Crystal record: Tb5Co2Al (I4/mcm)

The starting structure is that of Zr5Al3 (I4/mcm), with Zr replaced by Tb, and the Al on one of its sites replaced by Co.

Method
VASP relaxed the atoms and the lattice in PBE, with PBE PAW potentials (Al, Co, Tb_3), a 520 eV cutoff, Gaussian smearing of 0.1 eV and 5×5×5 k-points along the computed cell's own vectors. The spins are collinear and spin–orbit coupling is left out, so no moment has an orbital part. An atom's moment is the part within a sphere round it, so the atoms' moments needn't add up to the cell's.

Computing times, on virtual CPUs of a shared Intel Xeon server
Method | k-points | Work | Runs | Total CPU time
PBE (VASP) | 5×5×5 | 1 cell of 16 atoms, relaxed | 5 | 6.2 h
A total includes any relaxation, mostly from another method's geometry, and further runs for band edges, spin states, other properties or references, whose cells and meshes can differ.

A machine-learned potential finds that the relaxed structure, once disturbed, distorts and gains about 132 meV per atom or more. The 4f electrons of Tb are frozen in the core, as in Tb³⁺, so no computed moment includes theirs. By Hund's rules the free ion has 9 μB, from spin and orbit together, and a crystal's field can lower that. The PBE formation energy is against the pure elements, each relaxed by the same method, and has no fitted corrections. In a test on known compounds, such values lay typically 0.05 eV per atom from measured enthalpies, and over 0.18 in one case of ten. It doesn't show whether the crystal is stable against other compounds.

Structure
The crystal is tetragonal (I4/mcm). Its 16-atom cell in extended XYZ format, in Å:
16
Lattice="-5.5812 5.5812 3.0452 5.5812 -5.5812 3.0452 5.5812 5.5812 -3.0452" pbc="T T T"
Al 0 0 4.568
Al 0 0 1.523
Co 1.716 3.865 0
Co -1.716 3.865 3.045
Co 7.297 1.716 0
Co 3.865 1.716 3.045
Tb 5.581 0 1.523
Tb 0 5.581 1.523
Tb 0.933 8.73 0
Tb 3.149 4.648 3.045
Tb 2.433 0.933 0
Tb 4.648 -3.149 3.045
Tb 3.149 6.515 0
Tb 2.433 -0.933 3.045
Tb 4.648 3.149 0
Tb 0.933 2.433 3.045

Spin moments in μB, without the 4f electrons of Tb, in the same order of atoms:
PBE: 0.00 0.00 0.00 0.00 0.00 0.00 0.00 0.00 0.00 0.00 0.00 0.00 0.00 0.00 0.00 0.00

Results
Net spin moment of the 16-atom cell, without the 4f electrons of Tb: PBE gives 0.00 μB
Formation energy: PBE gives −0.019 eV/atom
Volume: PBE gives 23.71 Å³ per atom

In PBE the state given has no atom with a moment of 0.1 μB or more, and no gap or one of under 0.1 eV. Its spins started with sizes of 2.5 μB on Co. The crystal was first relaxed from a start with parallel spins, and two other patterns of signs were then tried at that geometry. Both ended with much the same moments as the first. An order that wasn't tried may lie lower. The relaxation kept the symmetry of the atoms and their starting spins. Any distortions of under 0.02 Å were then averaged out.